Relaxed structures: Sr3CaSe4

Shear strain was applied to Sr3CaSe4 between [110] and [001]. The strain is the decrease of the right angle between them, in hundredths of a radian. Only the atoms relaxed in the strained cells.

Sr3CaSe4 (Pm-3m), relaxed in BLYP (Quantum ESPRESSO):
{"group": "Pm-3m", "cell": {"a": 6.314}, "sites": [["Ca", "1a", 0, 0, 0], ["Se", "1b", 0.5, 0.5, 0.5], ["Se", "3d", 0, 0, 0.5], ["Sr", "3c", 0, 0.5, 0.5]]}

Sr3CaSe4 (Pm-3m), relaxed in LDA (SIESTA):
{"group": "Pm-3m", "cell": {"a": 6.075}, "sites": [["Ca", "1a", 0, 0, 0], ["Se", "1b", 0.5, 0.5, 0.5], ["Se", "3d", 0, 0, 0.5], ["Sr", "3c", 0, 0.5, 0.5]]}

Sr3CaSe4 (Pm-3m), +1.12% shear strain between [110] and [001], relaxed in PBEsol (VASP):
{"group": "C2/m", "cell": {"a": 8.672, "b": 8.672, "c": 6.132, "beta": 90.64}, "sites": [["Ca", "2a", 0, 0, 0], ["Se", "2c", 0, 0, 0.5], ["Se", "2d", 0, 0.5, 0.5], ["Se", "4e", 0.25, 0.25, 0], ["Sr", "2b", 0, 0.5, 0], ["Sr", "4f", 0.25, 0.25, 0.5]]}

Sr3CaSe4 (Pm-3m), +1.12% shear strain between [110] and [001], relaxed in BLYP (Quantum ESPRESSO):
{"group": "C2/m", "cell": {"a": 8.931, "b": 8.931, "c": 6.315, "beta": 90.64}, "sites": [["Ca", "2a", 0, 0, 0], ["Se", "2c", 0, 0, 0.5], ["Se", "2d", 0, 0.5, 0.5], ["Se", "4e", 0.25, 0.25, 0], ["Sr", "2b", 0, 0.5, 0], ["Sr", "4f", 0.25, 0.25, 0.5]]}

Sr3CaSe4 (Pm-3m), +1.12% shear strain between [110] and [001], relaxed in r2SCAN (GPAW):
{"group": "C2/m", "cell": {"a": 8.775, "b": 8.775, "c": 6.205, "beta": 90.64}, "sites": [["Ca", "2a", 0, 0, 0], ["Se", "2c", 0, 0, 0.5], ["Se", "2d", 0, 0.5, 0.5], ["Se", "4e", 0.25, 0.25, 0], ["Sr", "2b", 0, 0.5, 0], ["Sr", "4f", 0.25, 0.25, 0.5]]}

Sr3CaSe4 (Pm-3m), +1.12% shear strain between [110] and [001], relaxed in LDA (SIESTA):
{"group": "C2/m", "cell": {"a": 8.592, "b": 8.592, "c": 6.075, "beta": 90.64}, "sites": [["Ca", "2a", 0, 0, 0], ["Se", "2c", 0, 0, 0.5], ["Se", "2d", 0, 0.5, 0.5], ["Se", "4e", 0.25, 0.25, 0], ["Sr", "2b", 0, 0.5, 0], ["Sr", "4f", 0.25, 0.25, 0.5]]}

Sr3CaSe4 (Pm-3m), +2.25% shear strain between [110] and [001], relaxed in PBEsol (VASP):
{"group": "C2/m", "cell": {"a": 8.673, "b": 8.672, "c": 6.133, "beta": 91.29}, "sites": [["Ca", "2a", 0, 0, 0], ["Se", "2c", 0, 0, 0.5], ["Se", "2d", 0, 0.5, 0.5], ["Se", "4e", 0.25, 0.25, 0], ["Sr", "2b", 0, 0.5, 0], ["Sr", "4f", 0.25, 0.25, 0.5]]}

Sr3CaSe4 (Pm-3m), +2.25% shear strain between [110] and [001], relaxed in BLYP (Quantum ESPRESSO):
{"group": "C2/m", "cell": {"a": 8.932, "b": 8.931, "c": 6.316, "beta": 91.29}, "sites": [["Ca", "2a", 0, 0, 0], ["Se", "2c", 0, 0, 0.5], ["Se", "2d", 0, 0.5, 0.5], ["Se", "4e", 0.25, 0.25, 0], ["Sr", "2b", 0, 0.5, 0], ["Sr", "4f", 0.25, 0.25, 0.5]]}

Sr3CaSe4 (Pm-3m), +2.25% shear strain between [110] and [001], relaxed in r2SCAN (GPAW):
{"group": "C2/m", "cell": {"a": 8.776, "b": 8.775, "c": 6.205, "beta": 91.29}, "sites": [["Ca", "2a", 0, 0, 0], ["Se", "2c", 0, 0, 0.5], ["Se", "2d", 0, 0.5, 0.5], ["Se", "4e", 0.25, 0.25, 0], ["Sr", "2b", 0, 0.5, 0], ["Sr", "4f", 0.25, 0.25, 0.5]]}

Sr3CaSe4 (Pm-3m), +2.25% shear strain between [110] and [001], relaxed in LDA (SIESTA):
{"group": "C2/m", "cell": {"a": 8.592, "b": 8.592, "c": 6.076, "beta": 91.29}, "sites": [["Ca", "2a", 0, 0, 0], ["Se", "2c", 0, 0, 0.5], ["Se", "2d", 0, 0.5, 0.5], ["Se", "4e", 0.25, 0.25, 0], ["Sr", "2b", 0, 0.5, 0], ["Sr", "4f", 0.25, 0.25, 0.5]]}

Sr3CaSe4 (Pm-3m), +3.38% shear strain between [110] and [001], relaxed in PBEsol (VASP):
{"group": "C2/m", "cell": {"a": 8.673, "b": 8.672, "c": 6.133, "beta": 91.94}, "sites": [["Ca", "2a", 0, 0, 0], ["Se", "2c", 0, 0, 0.5], ["Se", "2d", 0, 0.5, 0.5], ["Se", "4e", 0.25, 0.25, 0], ["Sr", "2b", 0, 0.5, 0], ["Sr", "4f", 0.25, 0.25, 0.5]]}

Sr3CaSe4 (Pm-3m), +3.38% shear strain between [110] and [001], relaxed in BLYP (Quantum ESPRESSO):
{"group": "C2/m", "cell": {"a": 8.932, "b": 8.931, "c": 6.316, "beta": 91.94}, "sites": [["Ca", "2a", 0, 0, 0], ["Se", "2c", 0, 0, 0.5], ["Se", "2d", 0, 0.5, 0.5], ["Se", "4e", 0.25, 0.25, 0], ["Sr", "2b", 0, 0.5, 0], ["Sr", "4f", 0.25, 0.25, 0.5]]}

Sr3CaSe4 (Pm-3m), +3.38% shear strain between [110] and [001], relaxed in r2SCAN (GPAW):
{"group": "C2/m", "cell": {"a": 8.776, "b": 8.775, "c": 6.206, "beta": 91.94}, "sites": [["Ca", "2a", 0, 0, 0], ["Se", "2c", 0, 0, 0.5], ["Se", "2d", 0, 0.5, 0.5], ["Se", "4e", 0.25, 0.25, 0], ["Sr", "2b", 0, 0.5, 0], ["Sr", "4f", 0.25, 0.25, 0.5]]}

Sr3CaSe4 (Pm-3m), +3.38% shear strain between [110] and [001], relaxed in LDA (SIESTA):
{"group": "C2/m", "cell": {"a": 8.593, "b": 8.592, "c": 6.076, "beta": 91.94}, "sites": [["Ca", "2a", 0, 0, 0], ["Se", "2c", 0, 0, 0.5], ["Se", "2d", 0, 0.5, 0.5], ["Se", "4e", 0.25, 0.25, 0], ["Sr", "2b", 0, 0.5, 0], ["Sr", "4f", 0.25, 0.25, 0.5]]}
